Crystal record: MgCd3TeSe3 (Cm)

This crystal was modelled from MgCd3SSe3 (Cm; itself made from CdSe by substitution) by replacing S by Te.

PBEsol: plane-wave DFT (VASP), gave the structure
HSE06: hybrid DFT (VASP), at the PBEsol geometry
PET-OMAD-S: machine-learned potential, relaxed for itself

Computing times, on virtual CPUs of a shared Intel Xeon server
Method | k-points | One run
PBEsol (VASP) | 6×4×6 | 2.9 min on 1 CPU
r2SCAN (VASP) | 6×4×6 | 7 min on 2 CPUs
mBEEF (VASP) | 6×4×6 | 8.3 min on 2 CPUs
PBE0 (VASP) | 3×2×3 | 1.8 min on 8 CPUs
HSE06 (VASP) | 3×2×3 | 82 s on 8 CPUs
PET-OMAD-S | n/a | under 1 s on 1 CPU
One run is the wall time to compute the 8-atom cell from scratch, at fixed geometry with those k-points, plus any analysis of its bands, orbitals and charges, which differs between methods.

Spin-orbit coupling is left out of the properties listed below, though the crystal holds Te.

data_MgCd3TeSe3
_symmetry_space_group_name_H-M 'Cm'
_symmetry_Int_Tables_number 8
_cell_length_a 16.078
_cell_length_b 4.366
_cell_length_c 7.534
_cell_angle_alpha 90
_cell_angle_beta 117.94
_cell_angle_gamma 90
loop_
_atom_site_label
_atom_site_fract_x
_atom_site_fract_y
_atom_site_fract_z
Mg1 0.4999 0 0.8148
Te1 0.5621 0 0.2246
Se1 0.0607 0 0.7319
Se2 0.8073 0 0.1405
Se3 0.3186 0 0.6545
Cd1 0.2491 0 0.9137
Cd2 0.7575 0 0.4302
Cd3 0.993 0 0.3381

Mg has 3 Se at 2.58 to 2.59 and 1 Te at 2.76 Å.

Band gap (eV): PBEsol gives 0.66, HSE06 gives 1.69
Formation energy (eV/atom): PBEsol gives −0.651, PET-OMAD-S gives −0.655
Volume per atom (Å³): PBEsol gives 29.20, PET-OMAD-S gives 29.16
Bulk modulus (GPa): PET-OMAD-S gives 46
Harmonic-mean electron mass (m_e): PBEsol gives 0.085
Harmonic-mean hole mass (m_e): PBEsol gives 0.27

In PBEsol the gap is direct; the valence edge is mainly Te p and Se p; the conduction edge is mainly Cd s and Se s. PBE0 typically makes a semiconductor's gap 0.5 eV too wide. The hybrid PBE0 in the program VASP disagrees on the band gap, giving 2.33 eV.

At 0 K, PET-OMAD-S finds no imaginary vibration in a supercell of 16 atoms.